Relaxed structures: PbSnSSe

In PbSnSSe, a fraction x of the Pb atoms was replaced by Zn. Every composition used one cell of 8 atoms with 2 of these sites, and the atoms and the lattice relaxed.

PbSnSSe (P2/m), relaxed in r2SCAN-L (VASP):
{"group": "P2/m", "cell": {"a": 7.366, "b": 4.258, "c": 7.367, "beta": 109.51}, "sites": [["Pb", "1a", 0, 0, 0], ["Pb", "1e", 0.5, 0.5, 0], ["S", "2n", 0.2523, 0.5, 0.2574], ["Se", "2m", 0.2472, 0, 0.7421], ["Sn", "1f", 0, 0.5, 0.5], ["Sn", "1g", 0.5, 0, 0.5]]}

PbSnSSe (P2/m), relaxed in LAK (VASP):
{"group": "P2/m", "cell": {"a": 7.51, "b": 4.337, "c": 7.512, "beta": 109.46}, "sites": [["Pb", "1a", 0, 0, 0], ["Pb", "1f", 0, 0.5, 0.5], ["S", "2n", 0.2559, 0.5, 0.2519], ["Se", "2m", 0.2572, 0, 0.7525], ["Sn", "1e", 0.5, 0.5, 0], ["Sn", "1g", 0.5, 0, 0.5]]}

PbSnSSe (P2/m), relaxed in HISS (our DFT code):
{"group": "P2/m", "cell": {"a": 7.331, "b": 4.238, "c": 7.34, "beta": 109.49}, "sites": [["Pb", "1a", 0, 0, 0], ["Pb", "1e", 0.5, 0.5, 0], ["S", "2n", 0.2525, 0.5, 0.2572], ["Se", "2m", 0.2474, 0, 0.7424], ["Sn", "1f", 0, 0.5, 0.5], ["Sn", "1g", 0.5, 0, 0.5]]}

PbSnSSe (P2/m), relaxed in LDA (CP2K):
{"group": "P2/m", "cell": {"a": 7.163, "b": 4.135, "c": 7.175, "beta": 109.41}, "sites": [["Pb", "1a", 0, 0, 0], ["Pb", "1e", 0.5, 0.5, 0], ["S", "2n", 0.2523, 0.5, 0.2571], ["Se", "2m", 0.2477, 0, 0.7433], ["Sn", "1f", 0, 0.5, 0.5], ["Sn", "1g", 0.5, 0, 0.5]]}

ZnPbSn2S2Se2 (P2/m), unstable to distortion according to a learned potential, relaxed in PBEsol (our DFT code):
{"group": "P2/m", "cell": {"a": 6.88, "b": 4.142, "c": 7.027, "beta": 107.43}, "sites": [["Pb", "1f", 0, 0.5, 0.5], ["S", "2n", 0.2524, 0.5, 0.2439], ["Se", "2m", 0.2296, 0, 0.7806], ["Sn", "1e", 0.5, 0.5, 0], ["Sn", "1g", 0.5, 0, 0.5], ["Zn", "1a", 0, 0, 0]]}

ZnPbSn2S2Se2 (P2/m), unstable to distortion according to a learned potential, relaxed in optB88-vdW (VASP):
{"group": "P2/m", "cell": {"a": 7.028, "b": 4.225, "c": 7.122, "beta": 107.03}, "sites": [["Pb", "1f", 0, 0.5, 0.5], ["S", "2n", 0.2578, 0.5, 0.2504], ["Se", "2m", 0.2272, 0, 0.7816], ["Sn", "1e", 0.5, 0.5, 0], ["Sn", "1g", 0.5, 0, 0.5], ["Zn", "1a", 0, 0, 0]]}

ZnPbSn2S2Se2 (P2/m), unstable to distortion according to a learned potential, relaxed in r2SCAN-L (VASP):
{"group": "P2/m", "cell": {"a": 6.993, "b": 4.221, "c": 7.104, "beta": 106.76}, "sites": [["Pb", "1f", 0, 0.5, 0.5], ["S", "2n", 0.2615, 0.5, 0.253], ["Se", "2m", 0.2238, 0, 0.7854], ["Sn", "1e", 0.5, 0.5, 0], ["Sn", "1g", 0.5, 0, 0.5], ["Zn", "1a", 0, 0, 0]]}

ZnPbSn2S2Se2 (P2/m), unstable to distortion according to a learned potential, relaxed in LAK (VASP):
{"group": "P2/m", "cell": {"a": 7.17, "b": 4.329, "c": 7.239, "beta": 105.08}, "sites": [["Pb", "1f", 0, 0.5, 0.5], ["S", "2n", 0.2764, 0.5, 0.268], ["Se", "2m", 0.2156, 0, 0.7914], ["Sn", "1e", 0.5, 0.5, 0], ["Sn", "1g", 0.5, 0, 0.5], ["Zn", "1a", 0, 0, 0]]}

ZnPbSn2S2Se2 (P2/m), unstable to distortion according to a learned potential, relaxed in HSE06 (our DFT code):
{"group": "P2/m", "cell": {"a": 6.948, "b": 4.229, "c": 7.092, "beta": 106.85}, "sites": [["Pb", "1f", 0, 0.5, 0.5], ["S", "2n", 0.2618, 0.5, 0.2534], ["Se", "2m", 0.225, 0, 0.7843], ["Sn", "1e", 0.5, 0.5, 0], ["Sn", "1g", 0.5, 0, 0.5], ["Zn", "1a", 0, 0, 0]]}

ZnPbSn2S2Se2 (P2/m), unstable to distortion according to a learned potential, relaxed in HISS (our DFT code):
{"group": "P2/m", "cell": {"a": 6.967, "b": 4.221, "c": 7.078, "beta": 106.45}, "sites": [["Pb", "1f", 0, 0.5, 0.5], ["S", "2n", 0.2654, 0.5, 0.2577], ["Se", "2m", 0.2219, 0, 0.7864], ["Sn", "1e", 0.5, 0.5, 0], ["Sn", "1g", 0.5, 0, 0.5], ["Zn", "1a", 0, 0, 0]]}

ZnPbSn2S2Se2 (P2/m), unstable to distortion according to a learned potential, relaxed in LDA (CP2K):
{"group": "P2/m", "cell": {"a": 6.828, "b": 4.075, "c": 6.952, "beta": 107.94}, "sites": [["Pb", "1f", 0, 0.5, 0.5], ["S", "2n", 0.2431, 0.5, 0.2363], ["Se", "2m", 0.2327, 0, 0.7759], ["Sn", "1e", 0.5, 0.5, 0], ["Sn", "1g", 0.5, 0, 0.5], ["Zn", "1a", 0, 0, 0]]}

ZnSnSSe (P2/m), unstable to distortion according to a learned potential, relaxed in PBEsol (our DFT code):
{"group": "P2/m", "cell": {"a": 6.73, "b": 3.888, "c": 6.766, "beta": 109.31}, "sites": [["S", "2n", 0.2373, 0.5, 0.2206], ["Se", "2m", 0.2616, 0, 0.7918], ["Sn", "1f", 0, 0.5, 0.5], ["Sn", "1g", 0.5, 0, 0.5], ["Zn", "1a", 0, 0, 0], ["Zn", "1e", 0.5, 0.5, 0]]}

ZnSnSSe (P2/m), unstable to distortion according to a learned potential, relaxed in optB88-vdW (VASP):
{"group": "P2/m", "cell": {"a": 6.853, "b": 3.965, "c": 6.884, "beta": 109.22}, "sites": [["S", "2n", 0.2388, 0.5, 0.2239], ["Se", "2m", 0.2605, 0, 0.791], ["Sn", "1f", 0, 0.5, 0.5], ["Sn", "1g", 0.5, 0, 0.5], ["Zn", "1a", 0, 0, 0], ["Zn", "1e", 0.5, 0.5, 0]]}

ZnSnSSe (P2/m), unstable to distortion according to a learned potential, relaxed in r2SCAN-L (VASP):
{"group": "P2/m", "cell": {"a": 6.796, "b": 3.936, "c": 6.866, "beta": 108.99}, "sites": [["S", "2n", 0.2389, 0.5, 0.222], ["Se", "2m", 0.2603, 0, 0.7923], ["Sn", "1f", 0, 0.5, 0.5], ["Sn", "1g", 0.5, 0, 0.5], ["Zn", "1a", 0, 0, 0], ["Zn", "1e", 0.5, 0.5, 0]]}

ZnSnSSe (P2/m), unstable to distortion according to a learned potential, relaxed in HSE06 (our DFT code):
{"group": "P2/m", "cell": {"a": 6.8, "b": 3.948, "c": 6.834, "beta": 109.07}, "sites": [["S", "2n", 0.2404, 0.5, 0.2237], ["Se", "2m", 0.2595, 0, 0.7912], ["Sn", "1f", 0, 0.5, 0.5], ["Sn", "1g", 0.5, 0, 0.5], ["Zn", "1a", 0, 0, 0], ["Zn", "1e", 0.5, 0.5, 0]]}

ZnSnSSe (P2/m), unstable to distortion according to a learned potential, relaxed in LDA (CP2K):
{"group": "P2/m", "cell": {"a": 6.684, "b": 3.861, "c": 6.707, "beta": 109.42}, "sites": [["S", "2n", 0.2364, 0.5, 0.2186], ["Se", "2m", 0.2615, 0, 0.7902], ["Sn", "1f", 0, 0.5, 0.5], ["Sn", "1g", 0.5, 0, 0.5], ["Zn", "1a", 0, 0, 0], ["Zn", "1e", 0.5, 0.5, 0]]}
